Crystal record: Y2IrNi3 (R-3m)

Y2IrNi3 was built from Sc2IrNi3 (R-3m) by replacing Sc by Y.

How was it computed?
r2SCAN: meta-GGA DFT (our DFT code), gave the structure
PBEsol: plane-wave DFT (our DFT code), relaxed for itself

Computing times, on virtual CPUs of a shared AMD EPYC server
Method | k-points | One run
r2SCAN (our DFT code) | 9×9×9 | 57 s on 1 CPU
PBEsol (our DFT code) | 9×9×9 | 30 s on 1 CPU
rSCAN (GPAW) | 9×9×9 | not given
HISS (our DFT code) | 7×7×7 | 65 s on 4 CPUs
HSE06 (our DFT code) | 7×7×7 | 60 s on 4 CPUs
PBEsol+DMFT (w2dynamics) | 10×10×10 | not given
One run is the wall time to compute the 6-atom cell from scratch, at fixed geometry with those k-points, plus any analysis of its bands, orbitals and charges, which differs between methods. DMFT's k-points and times are for primitive cells, which can have fewer atoms, and one run covers its bands and all the iterations of its loop.

The properties listed below are for a state with no moment on Ni. The plasma energy is the unscreened one, from the bands' slopes on the Fermi surface, which was sampled on a fine grid of its own, and not on the k-mesh. It is not the plasmon's energy, which is shifted by transitions between bands. Among metals that have been measured, Drude fits to optical data mostly come within 10% of such values for simple and noble metals. They are up to about 40% lower for transition metals and their compounds, and lower still for strongly correlated ones. The mean over directions is a root mean square. Spin-orbit coupling can matter with Ir: in tests on metals with 5d elements, it lowered the plasma energy by 5% typically and 17% at most. The resistivity is only the part that phonons cause in a perfect, ordered crystal, by the Boltzmann equation with harmonic phonons and no thermal expansion. In tests, half of 74 compounds measured 1.1 to 2 times r2SCAN's value, or 1.2 to 2.1 times PBEsol's, in part from their defects. A quarter measured more, carbides often several times as much, and a few about a third less than was computed. Spin-orbit coupling is left out, and can matter with Ir: in tests with Ta, W, Re, Ir and Pt, leaving it out put the resistivity 4 to 36% low. The mean over directions is the inverse of the mean conductivity, and is near a polycrystal's value.

What does the calculation predict?
Property | Method and value
Formation energy (eV/atom) | r2SCAN gives −0.545, PBEsol gives −0.557
Volume per atom (Å³) | r2SCAN gives 15.76, PBEsol gives 15.42
Resistivity from phonons at 300 K (mean over directions), in μΩ cm | r2SCAN gives 38.2, PBEsol gives 38.7
Drude plasma energy (mean over directions), in eV | r2SCAN gives 3.65, PBEsol gives 3.65

It has no band gap in r2SCAN. It has none in HISS or HSE06 either. With a finer grid through the Fermi surface, r2SCAN gives a Drude plasma energy (mean over directions) of 3.74 eV. Dynamical mean-field theory (PBEsol+DMFT in w2dynamics; U = 8.5 eV and J = 0.93 eV on Ni d) describes the paramagnet at 600 K. Such results depend on U and J. The paramagnet is a Fermi liquid. It has a mass enhancement of 1.3 and no large unscreened d moment.

What is known of its stability?
At 0 K, r2SCAN finds no imaginary vibration in a supercell of 162 atoms.

Where are the atoms?
The crystal is trigonal (R-3m). Its primitive cell in POSCAR format:
Y2IrNi3
1.0
2.5221 1.4561 4.2908
-2.5221 1.4561 4.2908
0 -2.9122 4.2908
Y Ni Ir
2 3 1
Direct
0.3767 0.3767 0.3767
0.6233 0.6233 0.6233
0 0 0.5
0.5 0 0
0 0.5 0
0 0 0